Fe5W3B8 (C2)

Fe5W3B8 was built from WB (I41/amd) by replacing 62.5% of the W by Fe in an ordered pattern.

The geometry is from r2SCAN (VASP, 520 eV cutoff) under symmetry constraints. Values from PBEsol (VASP) and the machine-learned potential MACE-MPA-0 follow a separate relaxation.

Computing times, on virtual CPUs of a shared Intel Xeon server
Method | k-points | One run
r2SCAN (VASP) | 7×7×7 | not given
PBEsol (VASP) | 7×7×7 | not given
OFR2 (VASP) | 7×7×7 | not given
MACE-MPA-0 | n/a | under 1 s on 1 CPU
PBEsol+DMFT (w2dynamics) | 8×8×8 | 16 min on 16 CPUs
One run is the wall time to compute the 16-atom cell from scratch, at fixed geometry with those k-points, plus any analysis of its bands, orbitals and charges, which differs between methods. DMFT's k-points and times are for primitive cells, which can have fewer atoms, and one run covers its bands and all the iterations of its loop.

r2SCAN tends to overstate a metal's moments. The spins were started parallel, and another order may lie lower.

Method | Formation energy (eV/atom) | Spin moment per atom (μB) | Volume per atom (Å³) | Bulk modulus (GPa)
r2SCAN | −0.245 | 0.68 | 9.14 | n/a
PBEsol | −0.365 | 0.43 | 8.87 | n/a
MACE-MPA-0 | −0.290 | n/a | 9.00 | 261

It has no band gap in r2SCAN, and the states at the Fermi level are mainly Fe d. Dynamical mean-field theory (PBEsol+DMFT in w2dynamics; U = 6.6 eV and J = 0.82 eV on Fe d) describes the paramagnet at 600 K. Such results depend on U and J. The paramagnet is a metal whose quasiparticles are damped, so its mass enhancement is rough. It has a mass enhancement of 2.7 and unscreened d moments of up to 1.2 μB.

At 0 K, MACE-MPA-0 finds no imaginary vibration in a supercell of 64 atoms. Its r2SCAN energy of mixing from WB and FeB in the I41/amd structure is +53 meV/atom.

{"space_group": "C2 (No. 5)", "abc_angstrom": [4.281, 15.955, 4.283], "angles": [90, 90.57, 90], "sites": [["B", "4c", 0.2488, 0.0967, 0.2501], ["B", "2a", 0, 0.1605, 0], ["B", "2b", 0, 0.6608, 0.5], ["B", "2a", 0, 0.8425, 0], ["B", "2b", 0, 0.3426, 0.5], ["B", "4c", 0.2453, 0.4068, 0.2459], ["Fe", "4c", 0.2504, 0.9436, 0.2483], ["Fe", "2a", 0, 0.3014, 0], ["W", "2b", 0, 0.8013, 0.5], ["Fe", "2a", 0, 0.6975, 0], ["Fe", "2b", 0, 0.197, 0.5], ["W", "4c", 0.2491, 0.5511, 0.2495]]}